Relaxed structures from a DFT study of interstitial B in MgO (Fm-3m)

They can include metastable forms, forms that only their symmetry keeps from distorting, and reference structures, such as a clean host or a free molecule. Many lattices were held, and may come from another functional.

A supercell with the defect (1 B, 32 Mg and 32 O atoms, charge +3), relaxed in r2SCAN:
65
Lattice="0 8.3859 0 -8.3859 0 0 0 0 8.3859" pbc="T T T"
Mg -4.16 4.225 0.007
Mg -2.129 6.256 0.007
Mg -6.093 2.293 0.196
Mg -0.197 8.189 0.196
O -8.385 0.001 2.117
Mg -6.294 0.004 2.141
O -4.222 0.013 2.067
Mg -8.382 2.092 2.141
O -6.291 2.095 2.117
Mg -4.16 2.104 2.129
O -2.067 2.084 2.067
O -8.374 4.164 2.067
Mg -6.282 4.226 2.129
O -4.198 4.188 2.091
Mg -2.097 4.194 2.096
O -6.302 6.318 2.067
Mg -4.192 6.289 2.096
O -2.091 6.294 2.091
Mg -0.008 6.256 2.129
Mg -2.129 8.378 2.129
Mg -8.382 0.004 4.148
Mg -6.294 2.092 4.148
O -6.291 0.001 4.172
O -2.067 0.013 4.221
O -4.222 2.084 4.221
Mg -2.129 2.104 4.159
O 0.001 2.095 4.171
O -6.302 4.164 4.221
Mg -4.192 4.194 4.192
O -2.092 4.188 4.197
Mg -0.008 4.226 4.159
O -8.374 6.318 4.221
Mg -6.282 6.256 4.16
O -4.198 6.294 4.197
Mg -2.097 6.289 4.192
Mg -4.16 8.378 4.16
Mg -0.197 2.293 6.092
Mg -6.093 8.189 6.092
O -4.172 0.001 6.29
Mg -2.141 0.004 6.293
Mg -4.148 2.092 6.293
O -2.117 2.096 6.29
O -8.385 4.214 6.29
Mg -6.294 4.238 6.293
O -4.222 4.164 6.301
Mg -2.129 4.226 6.281
Mg -8.382 6.244 6.293
O -6.29 6.268 6.29
Mg -4.16 6.256 6.281
O -2.068 6.318 6.301
O -8.203 0.183 6.472
O -6.473 1.913 6.472
B -7.338 1.048 7.337
O -6.473 0.183 8.202
O -8.203 1.913 8.202
Mg -4.148 0.004 8.381
O -2.117 0.001 8.384
O -4.172 2.096 8.384
Mg -2.141 2.092 8.381
Mg -8.382 4.238 8.381
O -6.291 4.213 8.384
O -2.068 4.164 8.373
Mg -6.294 6.244 8.381
O -8.385 6.268 8.384
O -4.222 6.318 8.373

A supercell with the defect (1 B, 108 Mg and 108 O atoms, charge +3), relaxed in r2SCAN:
217
Lattice="0 12.5789 0 -12.5789 0 0 0 0 12.5789" pbc="T T T"
O -6.28 0.001 -0.001
O -2.127 0 0
O -8.355 2.097 0
Mg -6.263 2.108 0.011
O -4.202 2.095 -0.001
O -10.482 4.224 0
Mg -8.334 4.245 0.006
Mg -4.203 4.203 0.004
Mg -10.471 6.316 0.012
Mg -6.28 6.299 0.005
Mg -2.106 6.299 0.004
O 0.001 6.298 -0.001
Mg -8.376 8.376 0.004
Mg -4.202 8.376 0.004
Mg -0.011 8.359 0.011
Mg -2.149 10.43 0.006
Mg -6.28 10.473 0.004
O 0 10.451 0
Mg -4.219 12.567 0.011
Mg -10.279 2.3 0.204
Mg -0.204 12.374 0.204
O -8.424 0.015 2.057
O -4.197 0.002 2.099
O 0 0 2.127
O -10.482 2.097 2.127
Mg -8.334 2.103 2.148
O -6.285 2.095 2.099
Mg -4.203 2.101 2.106
O -2.058 2.082 2.058
O -12.564 4.154 2.058
Mg -10.476 4.245 2.148
O -8.392 4.187 2.09
Mg -6.279 4.203 2.106
O -4.182 4.185 2.089
Mg -2.095 4.192 2.095
O -10.484 6.294 2.099
Mg -8.376 6.3 2.106
O -6.29 6.289 2.095
Mg -4.193 6.29 2.102
O -2.089 6.279 2.089
Mg -0.004 6.299 2.106
O -12.577 8.381 2.099
Mg -10.478 8.376 2.106
O -8.394 8.397 2.089
Mg -6.289 8.386 2.102
O -4.193 8.386 2.095
Mg -2.106 8.376 2.106
Mg -0.007 10.43 2.148
O -10.497 10.521 2.058
Mg -8.387 10.484 2.095
O -6.3 10.49 2.089
Mg -4.203 10.473 2.106
O -2.09 10.489 2.09
Mg -6.28 12.575 2.106
Mg -2.149 12.572 2.149
Mg -10.488 0.006 2.18
Mg -12.574 2.091 2.18
O -10.484 0.001 4.202
O -6.295 0.001 4.187
O -2.1 0.002 4.197
Mg -10.471 2.108 4.219
O -8.383 2.095 4.197
Mg -6.28 2.101 4.202
O -4.187 2.095 4.187
Mg -2.106 2.101 4.203
O 0.001 2.095 4.202
O -10.484 4.196 4.197
Mg -8.376 4.203 4.203
O -6.29 4.191 4.193
Mg -4.193 4.199 4.193
O -2.089 4.185 4.182
Mg -0.004 4.203 4.203
O -12.578 6.284 4.187
Mg -10.478 6.299 4.202
O -8.388 6.289 4.193
Mg -6.286 6.293 4.196
O -4.191 6.287 4.191
Mg -2.102 6.29 4.193
O -10.484 8.392 4.187
Mg -8.38 8.386 4.193
O -6.292 8.388 4.191
Mg -4.196 8.383 4.196
O -2.095 8.386 4.193
Mg -0.005 8.376 4.202
O -12.577 10.479 4.197
Mg -10.478 10.473 4.202
O -8.394 10.49 4.182
Mg -6.289 10.477 4.193
O -4.193 10.484 4.193
Mg -2.106 10.473 4.203
Mg -8.376 12.575 4.202
Mg -4.203 12.574 4.202
Mg -0.012 12.567 4.219
O -8.383 0.002 6.285
O -4.187 0.001 6.295
O 0.001 0.001 6.28
O -10.484 2.095 6.28
Mg -8.376 2.101 6.28
O -6.295 2.095 6.295
Mg -4.203 2.101 6.28
O -2.1 2.095 6.285
Mg -0.012 2.108 6.263
O -12.577 4.196 6.285
Mg -10.478 4.203 6.28
O -8.394 4.185 6.3
Mg -6.289 4.199 6.289
O -4.193 4.191 6.289
Mg -2.106 4.203 6.279
O -10.484 6.284 6.295
Mg -8.38 6.29 6.289
O -6.292 6.287 6.291
Mg -4.196 6.293 6.286
O -2.095 6.289 6.289
Mg -0.005 6.299 6.28
O -12.578 8.392 6.295
Mg -10.478 8.376 6.28
O -8.388 8.386 6.289
Mg -6.286 8.383 6.286
O -4.191 8.388 6.291
Mg -2.102 8.386 6.289
O -10.484 10.479 6.285
Mg -8.376 10.473 6.279
O -6.29 10.484 6.289
Mg -4.193 10.477 6.289
O -2.089 10.49 6.3
Mg -0.004 10.472 6.279
Mg -10.471 12.567 6.263
Mg -6.28 12.574 6.28
Mg -2.106 12.575 6.279
Mg -12.574 0.005 8.302
Mg -10.488 2.091 8.302
Mg -2.149 2.103 8.333
Mg -0.006 4.245 8.334
Mg -10.476 10.43 8.333
Mg -8.334 12.572 8.334
O -10.482 0 8.355
O -6.285 0.002 8.383
O -2.058 0.015 8.424
O -8.424 2.081 8.424
Mg -6.28 2.101 8.376
O -4.197 2.095 8.383
O 0 2.096 8.355
O -10.497 4.154 8.424
Mg -8.387 4.192 8.387
O -6.3 4.185 8.393
Mg -4.203 4.203 8.376
O -2.09 4.187 8.392
O -12.577 6.294 8.383
Mg -10.478 6.299 8.376
O -8.394 6.279 8.393
Mg -6.289 6.289 8.38
O -4.193 6.289 8.387
Mg -2.106 6.299 8.376
O -10.484 8.381 8.383
Mg -8.376 8.376 8.376
O -6.29 8.386 8.387
Mg -4.193 8.386 8.38
O -2.089 8.396 8.393
Mg -0.004 8.376 8.376
O -12.564 10.521 8.424
O -8.392 10.489 8.392
Mg -6.279 10.473 8.376
O -4.182 10.49 8.393
Mg -2.095 10.484 8.387
Mg -4.203 12.575 8.376
Mg -0.204 2.3 10.278
Mg -10.279 12.375 10.278
O -8.355 0 10.482
O -4.202 0.001 10.483
Mg -2.181 0.005 10.488
Mg -8.302 2.091 10.488
O -6.28 2.096 10.483
Mg -4.219 2.108 10.471
O -2.127 2.097 10.482
O -8.424 4.154 10.497
Mg -6.279 4.203 10.478
O -4.197 4.196 10.484
Mg -2.149 4.245 10.476
O 0 4.224 10.482
Mg -10.488 4.277 10.488
O -10.483 6.298 10.483
Mg -8.376 6.299 10.478
O -6.295 6.284 10.484
Mg -4.202 6.299 10.478
O -2.099 6.294 10.484
Mg -0.011 6.316 10.471
Mg -10.471 8.359 10.471
O -8.383 8.381 10.484
Mg -6.28 8.376 10.478
O -4.187 8.392 10.484
Mg -2.106 8.376 10.478
O 0.001 8.377 10.483
Mg -12.573 10.398 10.488
Mg -8.334 10.43 10.475
O -10.482 10.451 10.482
O -6.285 10.479 10.484
Mg -4.203 10.472 10.478
O -2.058 10.521 10.497
Mg -6.263 12.567 10.471
O -12.393 0.186 10.668
O -10.668 1.91 10.668
B -11.531 1.048 11.53
O -10.668 0.185 12.393
O -12.393 1.91 12.393
Mg -8.302 0.006 12.573
Mg -2.181 2.091 12.573
O -6.285 4.196 12.577
O -2.058 4.154 12.564
Mg -12.573 4.277 12.573
O -8.383 6.294 12.577
O -4.187 6.284 12.577
O -10.483 8.377 12.578
O -6.295 8.392 12.577
O -2.099 8.381 12.577
Mg -10.488 10.398 12.573
O -8.424 10.521 12.564
O -4.197 10.479 12.577

A supercell with the defect (1 B, 32 Mg and 32 O atoms, charge +3), relaxed in HSE06 with r2SCAN's correction to the forces for the k-mesh:
65
Lattice="0 8.3936 0 -8.3936 0 0 0 0 8.3936" pbc="T T T"
Mg -4.163 4.23 0.007
Mg -2.132 6.262 0.007
Mg -6.098 2.296 0.197
Mg -0.197 8.196 0.197
Mg -6.3 0.004 2.144
O -4.227 0.013 2.068
O 0.001 0.001 2.118
Mg -8.389 2.094 2.144
O -6.296 2.098 2.118
Mg -4.163 2.106 2.131
O -2.069 2.086 2.068
O -8.381 4.167 2.068
Mg -6.288 4.23 2.131
O -4.202 4.192 2.093
Mg -2.099 4.197 2.098
O -6.308 6.325 2.068
Mg -4.196 6.294 2.098
O -2.094 6.3 2.093
Mg -0.008 6.262 2.131
Mg -2.132 8.386 2.131
Mg -8.389 0.004 4.149
Mg -6.3 2.094 4.15
O -6.296 0.001 4.176
O -2.069 0.013 4.226
O -4.227 2.086 4.226
Mg -2.132 2.106 4.163
O 0.001 2.098 4.176
O -6.308 4.167 4.226
Mg -4.196 4.197 4.196
O -2.094 4.192 4.201
Mg -0.008 4.23 4.163
O -8.381 6.325 4.226
Mg -6.288 6.261 4.163
O -4.202 6.3 4.201
Mg -2.099 6.294 4.196
Mg -4.163 8.386 4.163
Mg -0.198 2.296 6.097
Mg -6.098 8.196 6.097
O -4.176 0.001 6.295
Mg -2.145 0.004 6.299
Mg -4.15 2.094 6.299
O -2.119 2.097 6.295
Mg -6.3 4.243 6.299
O -4.227 4.167 6.307
Mg -2.132 4.23 6.287
O 0.001 4.217 6.295
Mg -8.389 6.248 6.299
O -6.296 6.274 6.295
Mg -4.163 6.261 6.287
O -2.069 6.325 6.307
O -8.206 0.188 6.482
O -6.483 1.911 6.482
B -7.344 1.05 7.343
O -6.482 0.188 8.205
O -8.206 1.911 8.205
Mg -4.15 0.004 8.388
O -2.119 0.001 8.392
O -4.176 2.098 8.392
Mg -2.145 2.094 8.388
Mg -8.389 4.243 8.388
O -6.296 4.217 8.392
O -2.069 4.167 8.38
Mg -6.3 6.248 8.388
O -4.226 6.325 8.38
O 0.001 6.275 8.392

A supercell with the defect (1 B, 32 Mg and 32 O atoms, charge +3), relaxed in PBEsol with r2SCAN's correction to the forces for the k-mesh:
65
Lattice="0 8.4158 0 -8.4158 0 0 0 0 8.4158" pbc="T T T"
Mg -4.174 4.242 0.007
Mg -2.138 6.278 0.007
Mg -6.113 2.303 0.198
Mg -0.2 8.216 0.199
Mg -6.317 0.005 2.147
O -4.238 0.013 2.073
O 0.001 0.001 2.126
Mg -8.411 2.099 2.147
O -6.313 2.103 2.126
Mg -4.174 2.112 2.137
O -2.074 2.091 2.073
O -8.403 4.178 2.073
Mg -6.304 4.242 2.137
O -4.213 4.203 2.099
Mg -2.104 4.208 2.104
O -6.325 6.342 2.073
Mg -4.207 6.311 2.104
O -2.099 6.317 2.099
Mg -0.008 6.278 2.137
Mg -2.138 8.408 2.137
Mg -8.411 0.005 4.163
O -6.313 0.001 4.185
O -2.074 0.013 4.237
Mg -6.317 2.099 4.163
O -4.238 2.091 4.237
Mg -2.138 2.112 4.173
O 0.001 2.103 4.185
O -6.324 4.178 4.237
Mg -4.207 4.208 4.207
O -2.099 4.203 4.212
Mg -0.008 4.242 4.173
O -8.403 6.342 4.237
Mg -6.304 6.278 4.173
O -4.213 6.317 4.212
Mg -2.104 6.311 4.207
Mg -4.174 8.408 4.173
Mg -0.199 2.303 6.112
Mg -6.113 8.217 6.112
O -4.186 0.001 6.312
Mg -2.148 0.005 6.316
Mg -4.164 2.099 6.316
O -2.126 2.103 6.312
O -8.415 4.23 6.312
O -4.238 4.178 6.324
Mg -2.138 4.242 6.303
Mg -6.317 4.252 6.316
Mg -8.411 6.268 6.316
O -6.313 6.289 6.312
Mg -4.174 6.278 6.304
O -2.074 6.342 6.324
O -8.231 0.185 6.496
O -6.497 1.919 6.496
B -7.364 1.052 7.363
O -6.497 0.185 8.23
O -8.231 1.919 8.23
Mg -4.164 0.005 8.41
O -2.126 0.001 8.414
O -4.186 2.103 8.414
Mg -2.148 2.099 8.41
O -6.313 4.23 8.414
O -2.074 4.178 8.403
Mg -8.411 4.252 8.41
Mg -6.317 6.268 8.41
O -4.238 6.342 8.403
O 0.001 6.289 8.414
